CoInSn (P4/nbm)

CoInSn was derived from CoSn2 (I4/mcm) by making a 2 + 2 superlattice of Sn and In (001) planes.

The geometry is from PBEsol (420 eV cutoff) under symmetry constraints. Values from the hybrid HSE06, the machine-learned potential MACE-MPA-0 and r2SCAN follow a separate relaxation.

Computing times, on virtual CPUs of a shared AMD EPYC server
Method | k-points | One run
PBEsol | 5×5×3 | 61 s on 1 CPU
r2SCAN | 5×5×3 | 43 s on 2 CPUs
HISS | 5×5×3 | 97 s on 12 CPUs
HSE06 | 5×5×3 | 2.2 min on 12 CPUs
MACE-MPA-0 | n/a | under 1 s on 1 CPU
One run is the wall time to compute the 24-atom cell from scratch, at fixed geometry with those k-points, plus any analysis of its bands, orbitals and charges, which differs between methods.

The properties listed below are for a state with no moment on Co. HSE06 tends to make a metal's bands too wide and its moments too large, so a GGA is often nearer to measurement. The density of states is a broadened average over interpolated bands, and can be 20% or more from the value at the Fermi level itself.

The crystal is tetragonal, P4/nbm (No. 125, origin choice 1), with a = 6.255 Å, c = 11.002 Å. Its sites are Co 2a (0, 0, 0), 2b (0, 0, 1/2), 4g (0, 0, 0.2587); In 8m (0.198, 0.302, 0.1274); Sn 8m (0.335, 0.165, 0.3770).

At 0 K, PBEsol finds no imaginary vibration at the zone centre.

Property | PBEsol | HSE06 | MACE-MPA-0 | r2SCAN
Formation energy (eV/atom) | −0.084 | 0.175 | −0.043 | 0.075
Volume per atom (Å³) | 17.94 | 18.11 | 18.63 | 18.49
Bulk modulus (GPa) | 89 | n/a | 86 | 96
Density of states within 0.4 eV of E_F (states/eV per atom) | 0.68 | 0.39 | n/a | 0.60
Shear modulus (GPa) | 52 | n/a | 45 | 54
Debye temperature from elasticity (K) | 305 | n/a | 285 | 310

It has no band gap in PBEsol, and the states at the Fermi level are mainly Co d. It has none in HISS or HSE06 either.